Relaxed structures: BiSi31

A second Bi atom was put on Si sites at different distances from the first, in Bi-doped Si. All runs used one cell of 32 atoms, in which the atoms and the lattice relaxed.

BiSi31 (P1), relaxed in r2SCAN (our DFT code):
32
Lattice="-6.9544 -5.8895 -0.0381 -6.2361 1.9612 -6.3268 0.7159 -7.8518 -6.2902" pbc="T T T"
Si -6.408 -5.926 -11.778
Si -6.605 -7.871 -10.407
Si -6.555 -3.94 -10.447
Si -9.052 -11.78 -10.038
Si -8.974 -7.862 -10.005
Si -9.734 -9.813 -8.954
Si -9.728 -5.899 -8.968
Si -5.149 -7.797 -8.493
Si -5.159 -3.925 -8.497
Si -5.334 -5.862 -7.126
Si -5.367 -1.985 -7.132
Si -5.362 -9.578 -6.955
Si -12.316 -4.16 -7.032
Si -9.169 -9.815 -6.695
Si -2.192 -7.838 -6.653
Si -9.178 -5.927 -6.718
Si -9.202 -1.947 -6.68
Si -3.289 -5.883 -5.958
Si -10.242 -3.958 -6.01
Si -3.322 -1.98 -5.965
Si -3.284 -9.776 -5.933
Si -7.118 -5.935 -5.609
Si -7.135 -1.914 -5.581
Si -7.153 -9.793 -5.486
Si -7.479 -3.93 -4.404
Si -7.317 -7.826 -4.147
Si -2.698 -5.919 -3.709
Si -2.729 -1.928 -3.714
Si -3.27 -3.924 -2.639
Si -3.489 -0.002 -2.617
Si -5.873 -7.91 -2.231
Bi -5.95 -3.916 -2.227

BiSi31 (P1), relaxed in PBEsol (our DFT code):
32
Lattice="-6.9303 -5.8827 -0.0392 -6.2155 1.9589 -6.3101 0.7124 -7.8429 -6.2727" pbc="T T T"
Si -6.385 -5.919 -11.739
Si -6.584 -7.861 -10.376
Si -6.534 -3.937 -10.418
Si -9.031 -11.765 -10.007
Si -8.945 -7.853 -9.978
Si -9.704 -9.799 -8.929
Si -9.695 -5.892 -8.944
Si -5.133 -7.79 -8.472
Si -5.143 -3.919 -8.473
Si -5.318 -5.857 -7.114
Si -5.355 -1.981 -7.118
Si -12.275 -4.153 -7.022
Si -5.35 -9.572 -6.941
Si -9.138 -9.804 -6.674
Si -9.143 -5.922 -6.696
Si -9.168 -1.944 -6.658
Si -2.181 -7.828 -6.631
Si -10.204 -3.953 -5.997
Si -3.316 -1.978 -5.953
Si -3.274 -9.764 -5.92
Si -3.281 -5.877 -5.946
Si -7.088 -5.934 -5.59
Si -7.107 -1.905 -5.559
Si -7.131 -9.784 -5.463
Si -7.463 -3.926 -4.4
Si -7.293 -7.817 -4.136
Si -2.689 -5.916 -3.701
Si -2.721 -1.923 -3.707
Si -3.247 -3.92 -2.634
Si -3.478 -0.003 -2.608
Si -5.852 -7.902 -2.23
Bi -5.922 -3.912 -2.229

BiSi31 (P1), relaxed in LDA (CP2K):
32
Lattice="-6.8737 -5.8319 -0.0419 -6.1675 1.9421 -6.2655 0.704 -7.7752 -6.2254" pbc="T T T"
Si -6.338 -5.866 -11.656
Si -6.533 -7.793 -10.302
Si -6.484 -3.902 -10.342
Si -8.96 -11.663 -9.937
Si -8.877 -7.784 -9.907
Si -9.627 -9.715 -8.868
Si -9.62 -5.841 -8.881
Si -5.097 -7.723 -8.412
Si -5.107 -3.886 -8.413
Si -5.279 -5.806 -7.06
Si -5.313 -1.964 -7.065
Si -12.18 -4.113 -6.976
Si -5.308 -9.494 -6.895
Si -9.07 -5.871 -6.652
Si -9.064 -9.719 -6.631
Si -2.166 -7.76 -6.585
Si -9.094 -1.927 -6.614
Si -10.127 -3.919 -5.955
Si -3.251 -9.68 -5.876
Si -3.259 -5.825 -5.9
Si -3.292 -1.961 -5.907
Si -7.033 -5.881 -5.549
Si -7.05 -1.891 -5.52
Si -7.073 -9.7 -5.429
Si -7.397 -3.892 -4.362
Si -7.233 -7.751 -4.108
Si -2.671 -5.864 -3.673
Si -2.701 -1.907 -3.679
Si -3.225 -3.886 -2.613
Si -3.45 -0.002 -2.591
Si -5.807 -7.833 -2.216
Bi -5.878 -3.879 -2.216

BiSi15 (P-1), close pair, relaxed in r2SCAN (our DFT code):
{"group": "P-1", "cell": {"a": 9.196, "b": 9.225, "c": 10.162, "alpha": 76.82, "beta": 63.1, "gamma": 66.77}, "sites": [["Bi", "2i", 0.4733, 0.1422, 0.0606], ["Si", "2i", 0.0039, 0.3807, 0.4656], ["Si", "2i", 0.0102, 0.0319, 0.8784], ["Si", "2i", 0.0169, 0.596, 0.7652], ["Si", "2i", 0.1094, 0.8104, 0.7436], ["Si", "2i", 0.1352, 0.9357, 0.5074], ["Si", "2i", 0.2245, 0.3964, 0.0136], ["Si", "2i", 0.2312, 0.1471, 0.4896], ["Si", "2i", 0.2388, 0.712, 0.375], ["Si", "2i", 0.2445, 0.7776, 0.1349], ["Si", "2i", 0.246, 0.1273, 0.7191], ["Si", "2i", 0.252, 0.3679, 0.7761], ["Si", "2i", 0.3655, 0.568, 0.9868], ["Si", "2i", 0.3834, 0.6823, 0.7499], ["Si", "2i", 0.4872, 0.8914, 0.6854], ["Si", "2i", 0.4932, 0.4583, 0.6207]]}

BiSi15 (P-1), close pair, relaxed in PBEsol (our DFT code):
{"group": "P-1", "cell": {"a": 9.18, "b": 9.18, "c": 10.119, "alpha": 82.52, "beta": 63.18, "gamma": 66.92}, "sites": [["Bi", "2i", 0.0356, 0.6426, 0.9406], ["Si", "2i", 0.0312, 0.119, 0.4647], ["Si", "2i", 0.1141, 0.2114, 0.6241], ["Si", "2i", 0.1209, 0.7235, 0.137], ["Si", "2i", 0.1426, 0.4358, 0.4919], ["Si", "2i", 0.1473, 0.9327, 0.9861], ["Si", "2i", 0.2194, 0.6477, 0.5104], ["Si", "2i", 0.2629, 0.105, 0.012], ["Si", "2i", 0.2825, 0.0956, 0.2345], ["Si", "2i", 0.3299, 0.6057, 0.6838], ["Si", "2i", 0.3529, 0.3102, 0.2565], ["Si", "2i", 0.3669, 0.8166, 0.7502], ["Si", "2i", 0.3858, 0.0417, 0.6204], ["Si", "2i", 0.3886, 0.532, 0.1216], ["Si", "2i", 0.4635, 0.6288, 0.281], ["Si", "2i", 0.4726, 0.1321, 0.7747]]}

BiSi15 (P-1), close pair, relaxed in LDA (CP2K):
{"group": "P-1", "cell": {"a": 9.1, "b": 9.111, "c": 10.034, "alpha": 82.52, "beta": 63.25, "gamma": 66.92}, "sites": [["Bi", "2i", 0.0347, 0.6421, 0.9423], ["Si", "2i", 0.0308, 0.119, 0.4649], ["Si", "2i", 0.1142, 0.2113, 0.6243], ["Si", "2i", 0.1211, 0.724, 0.1371], ["Si", "2i", 0.1425, 0.4358, 0.4924], ["Si", "2i", 0.1477, 0.9328, 0.986], ["Si", "2i", 0.2197, 0.6475, 0.5107], ["Si", "2i", 0.2623, 0.1058, 0.0123], ["Si", "2i", 0.2818, 0.0961, 0.2349], ["Si", "2i", 0.3275, 0.6059, 0.6858], ["Si", "2i", 0.3525, 0.3106, 0.2567], ["Si", "2i", 0.367, 0.8164, 0.75], ["Si", "2i", 0.3859, 0.0415, 0.6203], ["Si", "2i", 0.3886, 0.5322, 0.1216], ["Si", "2i", 0.4639, 0.6288, 0.2813], ["Si", "2i", 0.473, 0.132, 0.7749]]}

BiSi15 (P1), middle pair, relaxed in r2SCAN (our DFT code):
32
Lattice="-6.9793 -5.9972 -0.0781 -6.288 1.9891 -6.379 0.683 -7.9961 -6.3139" pbc="T T T"
Si -6.493 -6.042 -11.847
Si -6.67 -7.998 -10.464
Si -6.621 -4.007 -10.536
Si -9.125 -12.026 -10.114
Si -9.052 -7.995 -10.061
Si -9.821 -10.006 -9.08
Si -9.797 -5.998 -9.054
Si -12.193 -6.106 -8.661
Si -5.224 -4.004 -8.559
Si -5.205 -7.886 -8.544
Si -5.369 -5.95 -7.186
Si -5.358 -2.044 -7.201
Si -12.407 -4.36 -7.109
Si -5.425 -9.65 -7.009
Si -9.214 -10.01 -6.809
Si -9.177 -6.114 -6.824
Si -2.197 -7.898 -6.716
Bi -9.347 -1.982 -6.684
Si -3.302 -2.048 -6.065
Si -3.311 -5.959 -6.045
Si -10.416 -4.369 -5.997
Si -3.447 -9.621 -5.868
Si -7.147 -6.046 -5.656
Si -7.212 -9.965 -5.566
Si -6.989 -1.972 -5.506
Si -7.501 -4.029 -4.442
Si -7.365 -7.989 -4.215
Si -2.732 -6.031 -3.787
Si -2.769 -1.957 -3.788
Si -3.452 -3.999 -2.885
Si -3.507 -0.014 -2.644
Bi -6.077 -4.012 -2.173

BiSi15 (P1), middle pair, relaxed in PBEsol (our DFT code):
32
Lattice="-6.9505 -5.9954 -0.0836 -6.2671 1.9883 -6.3557 0.6734 -7.9919 -6.2832" pbc="T T T"
Si -6.471 -6.037 -11.787
Si -6.602 -4.006 -10.493
Si -6.653 -7.994 -10.42
Si -9.11 -12.017 -10.063
Si -9.024 -7.994 -10.015
Si -9.795 -9.999 -9.043
Si -9.763 -5.995 -9.022
Si -12.148 -6.104 -8.639
Si -5.192 -7.884 -8.511
Si -5.215 -4.001 -8.521
Si -5.353 -5.949 -7.162
Si -5.349 -2.038 -7.18
Si -12.361 -4.348 -7.1
Si -5.415 -9.659 -6.993
Si -9.185 -10.008 -6.78
Si -9.132 -6.118 -6.799
Si -2.181 -7.89 -6.688
Bi -9.323 -1.978 -6.65
Si -3.304 -5.961 -6.023
Si -10.37 -4.37 -5.979
Si -3.299 -2.046 -6.044
Si -3.44 -9.605 -5.84
Si -7.115 -6.049 -5.626
Si -7.193 -9.968 -5.538
Si -6.964 -1.964 -5.478
Si -7.491 -4.025 -4.437
Si -7.335 -7.988 -4.205
Si -2.721 -6.034 -3.771
Si -2.759 -1.952 -3.774
Si -3.431 -3.998 -2.881
Si -3.496 -0.018 -2.636
Bi -6.05 -4.01 -2.176

BiSi15 (P1), middle pair, relaxed in LDA (CP2K):
32
Lattice="-6.8901 -5.9467 -0.0847 -6.2162 1.9743 -6.3087 0.6663 -7.9275 -6.2327" pbc="T T T"
Si -6.422 -5.984 -11.698
Si -6.549 -3.97 -10.411
Si -6.599 -7.924 -10.339
Si -9.033 -11.917 -9.986
Si -8.952 -7.928 -9.939
Si -9.711 -9.916 -8.974
Si -9.683 -5.945 -8.953
Si -12.05 -6.05 -8.572
Si -5.175 -3.968 -8.455
Si -5.153 -7.821 -8.445
Si -5.312 -5.901 -7.105
Si -5.304 -2.021 -7.123
Si -12.259 -4.303 -7.049
Si -5.37 -9.586 -6.941
Si -9.106 -9.927 -6.729
Si -9.061 -6.059 -6.746
Si -2.17 -7.833 -6.634
Bi -9.221 -1.962 -6.623
Si -3.279 -5.914 -5.973
Si -3.271 -2.027 -5.995
Si -10.281 -4.313 -5.937
Si -3.405 -9.552 -5.8
Si -7.059 -5.999 -5.581
Si -7.13 -9.887 -5.496
Si -6.901 -1.949 -5.433
Si -7.422 -3.994 -4.397
Si -7.272 -7.924 -4.171
Si -2.703 -5.987 -3.74
Si -2.74 -1.933 -3.744
Si -3.408 -3.964 -2.866
Si -3.467 -0.014 -2.617
Bi -6.002 -3.977 -2.163

BiSi15 (P1), far pair, relaxed in r2SCAN (our DFT code):
32
Lattice="-7.0597 -5.9295 -0.0731 -6.3552 1.9666 -6.4167 0.6894 -7.8975 -6.3472" pbc="T T T"
Si -6.597 -5.926 -11.97
Si -6.96 -7.939 -10.812
Si -6.713 -3.997 -10.527
Si -9.222 -11.822 -10.203
Si -9.236 -7.922 -10.165
Si -9.928 -9.885 -9.066
Si -9.926 -5.937 -9.095
Bi -5.33 -7.83 -8.637
Si -5.255 -3.915 -8.578
Si -5.438 -1.973 -7.229
Si -12.534 -4.208 -7.149
Si -5.435 -5.676 -7.016
Si -5.477 -9.873 -6.927
Si -9.316 -9.87 -6.793
Si -9.349 -5.969 -6.831
Si -9.39 -2.001 -6.815
Si -2.292 -7.868 -6.709
Si -10.447 -4.009 -6.118
Si -3.353 -9.866 -6.017
Si -3.343 -5.881 -5.988
Si -3.379 -1.987 -6.029
Si -7.292 -1.969 -5.777
Si -7.305 -5.944 -5.659
Si -7.31 -9.897 -5.522
Si -7.636 -3.917 -4.498
Si -7.413 -7.889 -4.225
Si -2.723 -1.965 -3.772
Si -2.735 -5.963 -3.732
Si -3.32 -3.952 -2.687
Si -3.313 0.007 -2.659
Si -5.966 -7.948 -2.276
Bi -6.03 -4.008 -2.327

BiSi15 (P1), far pair, relaxed in PBEsol (our DFT code):
32
Lattice="-7.0334 -5.9283 -0.0673 -6.3268 1.9665 -6.389 0.6882 -7.8918 -6.32" pbc="T T T"
Si -6.563 -5.912 -11.909
Si -6.935 -7.929 -10.763
Si -6.682 -3.991 -10.48
Si -9.192 -11.812 -10.15
Si -9.206 -7.917 -10.111
Si -9.887 -5.931 -9.053
Si -9.891 -9.878 -9.019
Bi -5.304 -7.82 -8.6
Si -5.233 -3.909 -8.543
Si -5.415 -1.968 -7.204
Si -12.485 -4.206 -7.119
Si -5.416 -5.667 -6.986
Si -5.458 -9.87 -6.903
Si -9.278 -9.865 -6.755
Si -9.311 -5.969 -6.793
Si -9.347 -2.002 -6.774
Si -2.281 -7.862 -6.673
Si -10.4 -4.008 -6.092
Si -3.333 -9.86 -5.994
Si -3.328 -5.877 -5.965
Si -3.367 -1.986 -6.009
Si -7.25 -1.967 -5.741
Si -7.275 -5.951 -5.623
Si -7.283 -9.895 -5.486
Si -7.61 -3.918 -4.479
Si -7.383 -7.889 -4.203
Si -2.713 -1.965 -3.76
Si -2.723 -5.963 -3.715
Si -3.297 -3.951 -2.674
Si -3.294 0.006 -2.648
Si -5.943 -7.945 -2.267
Bi -5.998 -4.013 -2.319

BiSi15 (P1), far pair, relaxed in LDA (CP2K):
32
Lattice="-6.9726 -5.8791 -0.0696 -6.2762 1.952 -6.3413 0.6802 -7.8268 -6.2683" pbc="T T T"
Si -6.511 -5.862 -11.817
Si -6.871 -7.86 -10.672
Si -6.63 -3.954 -10.401
Si -9.115 -11.715 -10.072
Si -9.128 -7.849 -10.036
Si -9.808 -9.794 -8.955
Si -9.805 -5.881 -8.986
Bi -5.264 -7.759 -8.531
Si -5.194 -3.875 -8.48
Si -12.382 -4.166 -7.07
Si -5.374 -1.951 -7.146
Si -5.413 -9.789 -6.854
Si -5.374 -5.624 -6.939
Si -9.2 -9.782 -6.708
Si -9.232 -5.918 -6.745
Si -9.267 -1.985 -6.724
Si -2.262 -7.796 -6.622
Si -10.315 -3.973 -6.046
Si -3.341 -1.969 -5.96
Si -3.308 -9.779 -5.946
Si -3.303 -5.828 -5.918
Si -7.19 -1.95 -5.693
Si -7.213 -5.9 -5.581
Si -7.222 -9.811 -5.449
Si -7.54 -3.886 -4.439
Si -7.321 -7.822 -4.172
Si -2.704 -5.913 -3.685
Si -2.695 -1.949 -3.728
Si -3.274 -3.918 -2.652
Si -3.269 0.008 -2.629
Si -5.895 -7.881 -2.251
Bi -5.952 -3.978 -2.302

Si (P1), relaxed in r2SCAN (our DFT code):
32
Lattice="-6.9179 -5.7694 -0.0006 -6.1719 1.9239 -6.2944 0.7477 -7.6937 -6.2942" pbc="T T T"
Si -6.287 -5.77 -11.797
Si -6.5 -7.691 -10.408
Si -6.501 -3.848 -10.409
Si -8.875 -11.539 -9.984
Si -8.876 -7.695 -9.979
Si -9.636 -9.618 -8.903
Si -9.636 -5.77 -8.903
Si -5.094 -7.693 -8.474
Si -5.095 -3.847 -8.477
Si -5.308 -9.614 -7.085
Si -5.31 -5.769 -7.087
Si -5.309 -1.925 -7.086
Si -9.07 -9.616 -6.654
Si -2.153 -7.694 -6.655
Si -9.071 -5.77 -6.654
Si -9.071 -1.923 -6.653
Si -3.27 -9.617 -5.934
Si -3.271 -5.77 -5.935
Si -10.191 -3.846 -5.937
Si -3.271 -1.923 -5.933
Si -7.032 -9.617 -5.501
Si -7.034 -5.77 -5.502
Si -7.035 -1.922 -5.5
Si -7.248 -7.693 -4.115
Si -7.247 -3.847 -4.113
Si -2.706 -5.769 -3.686
Si -2.705 -1.922 -3.685
Si -3.465 -3.846 -2.608
Si -3.465 0.002 -2.609
Si -5.842 -7.694 -2.182
Si -5.844 -3.844 -2.182
Si -6.058 -5.77 -0.795

Si (P1), relaxed in PBEsol (our DFT code):
32
Lattice="-6.9022 -5.7583 0.0003 -6.1566 1.9197 -6.2824 0.7461 -7.678 -6.2828" pbc="T T T"
Si -6.269 -5.759 -11.769
Si -6.485 -7.679 -10.386
Si -6.485 -3.839 -10.386
Si -8.853 -11.517 -9.963
Si -8.854 -7.677 -9.962
Si -9.614 -9.597 -8.885
Si -9.616 -5.758 -8.885
Si -5.082 -7.677 -8.461
Si -5.081 -3.839 -8.462
Si -5.298 -9.597 -7.079
Si -5.299 -5.757 -7.078
Si -5.299 -1.92 -7.078
Si -9.048 -9.597 -6.641
Si -2.146 -7.678 -6.641
Si -9.048 -5.759 -6.641
Si -9.048 -1.919 -6.64
Si -3.265 -9.597 -5.925
Si -3.265 -5.758 -5.925
Si -10.168 -3.839 -5.924
Si -3.265 -1.919 -5.925
Si -7.014 -9.597 -5.487
Si -7.014 -5.757 -5.487
Si -7.014 -1.92 -5.487
Si -7.231 -7.677 -4.104
Si -7.23 -3.838 -4.103
Si -2.698 -5.759 -3.68
Si -2.697 -1.919 -3.68
Si -3.459 -3.839 -2.603
Si -3.459 0 -2.602
Si -5.828 -7.679 -2.178
Si -5.828 -3.839 -2.177
Si -6.045 -5.759 -0.795

Si (P1), relaxed in LDA (CP2K):
32
Lattice="-6.8477 -5.7091 -0.0001 -6.108 1.9028 -6.2396 0.7391 -7.6116 -6.2391" pbc="T T T"
Si -6.219 -5.709 -11.691
Si -6.434 -7.613 -10.316
Si -6.436 -3.805 -10.317
Si -8.786 -11.418 -9.896
Si -8.786 -7.611 -9.894
Si -9.54 -9.516 -8.825
Si -9.541 -5.708 -8.824
Si -5.044 -7.611 -8.404
Si -5.045 -3.805 -8.403
Si -5.258 -9.511 -7.029
Si -5.259 -5.709 -7.028
Si -5.258 -1.903 -7.028
Si -8.975 -9.515 -6.598
Si -2.126 -7.611 -6.597
Si -8.975 -5.71 -6.597
Si -8.976 -1.904 -6.598
Si -3.242 -9.514 -5.882
Si -3.242 -5.709 -5.88
Si -10.088 -3.805 -5.885
Si -3.243 -1.903 -5.88
Si -6.958 -9.514 -5.452
Si -6.959 -5.71 -5.45
Si -6.959 -1.903 -5.452
Si -7.174 -7.611 -4.075
Si -7.168 -3.807 -4.071
Si -2.677 -5.709 -3.654
Si -2.678 -1.905 -3.654
Si -3.431 -3.808 -2.583
Si -3.431 0.001 -2.586
Si -5.783 -7.615 -2.164
Si -5.781 -3.805 -2.16
Si -5.995 -5.709 -0.791
